Monoclinic IrRhAl4 from first principles

The starting structure is a calculated one from the Alexandria database (agm005874808).

Our DFT code relaxed the cell in r2SCAN, with our DFT code's soft PAW datasets, plane waves to 500 eV, Gaussian smearing of 0.1 eV. A copy was also relaxed with the hybrid HSE06 (our DFT code).

Computing times, on virtual CPUs of a shared AMD EPYC server
Method | k-points | One run
r2SCAN (our DFT code) | 11×11×7 | 72 s on 1 CPU
MS0 (VASP) | 11×11×7 | not given
r2SCAN+SOC (our DFT code) | 11×11×7 | 87 s on 6 CPUs
HISS (our DFT code) | 9×9×6 | 42 s on 4 CPUs
HSE06 (our DFT code) | 9×9×6 | 48 s on 4 CPUs
PBEsol+DMFT (w2dynamics) | 10×10×6 | not given
One run is the wall time to compute the 6-atom cell from scratch, at fixed geometry with those k-points, plus any analysis of its bands, orbitals and charges, which differs between methods. DMFT's k-points and times are for primitive cells, which can have fewer atoms, and one run covers its bands and all the iterations of its loop.

The plasma energy is the unscreened one, from the bands' slopes on the Fermi surface, which was sampled on a fine grid of its own, and not on the k-mesh. It is not the plasmon's energy, which is shifted by transitions between bands. Among metals that have been measured, Drude fits to optical data mostly come within 10% of such values for simple and noble metals. They are up to about 40% lower for transition metals and their compounds, and lower still for strongly correlated ones. The mean over directions is a root mean square. Spin-orbit coupling can matter with Ir: in tests on metals with 5d elements, it lowered the plasma energy by 5% typically and 17% at most. The product ρλ of resistivity and mean free path follows from the Fermi surface alone, which was sampled on a fine grid of its own, and not on the k-mesh. It assumes one mean free path λ for all electrons, and gives neither ρ nor λ by itself. The smaller it is, the less resistivity a thin film's or wire's surfaces add. As a guide to real films it is rough: among metals that have been measured, fits to resistivity against thickness match it for some, and are larger for most, at times tenfold. The mean over directions is a harmonic one. Spin-orbit coupling can matter with Ir: in tests on W and Pt, it raised ρλ by 10 to 25%. HSE06 tends to make a metal's bands too wide and its moments too large, so a GGA is often nearer to measurement.

data_IrRhAl4
_symmetry_space_group_name_H-M 'C2/m'
_symmetry_Int_Tables_number 12
_cell_length_a 8.582
_cell_length_b 3.558
_cell_length_c 5.836
_cell_angle_alpha 90
_cell_angle_beta 109.85
_cell_angle_gamma 90
loop_
_atom_site_label
_atom_site_fract_x
_atom_site_fract_y
_atom_site_fract_z
Al1 0.6622 0 0.3304
Al2 0.3395 0 0.1689
Rh1 0 0 0
Ir1 0 0 0.5

At 0 K, PBEsol in our DFT code finds an imaginary vibration in a supercell of 192 atoms, which may only come from too few k-points, though HSE06 finds no imaginary vibration at the zone centre.

Formation energy (eV/atom): r2SCAN gives −0.828, HSE06 gives −0.939
Volume per atom (Å³): r2SCAN gives 13.97, HSE06 gives 13.90
Drude plasma energy (mean over directions), in eV: r2SCAN gives 4.61
Resistivity times mean free path, ρλ (mean over directions), in 10⁻¹⁶ Ω m²: r2SCAN gives 18.9

It has no band gap in r2SCAN. It has none in HISS or HSE06 either. Dynamical mean-field theory (PBEsol+DMFT in w2dynamics; U = 4.5 eV and J = 0.67 eV on Rh d) describes the paramagnet at 600 K. Such results depend on U and J. The paramagnet is a Fermi liquid. It has a mass enhancement of 1.0 and no large unscreened d moment.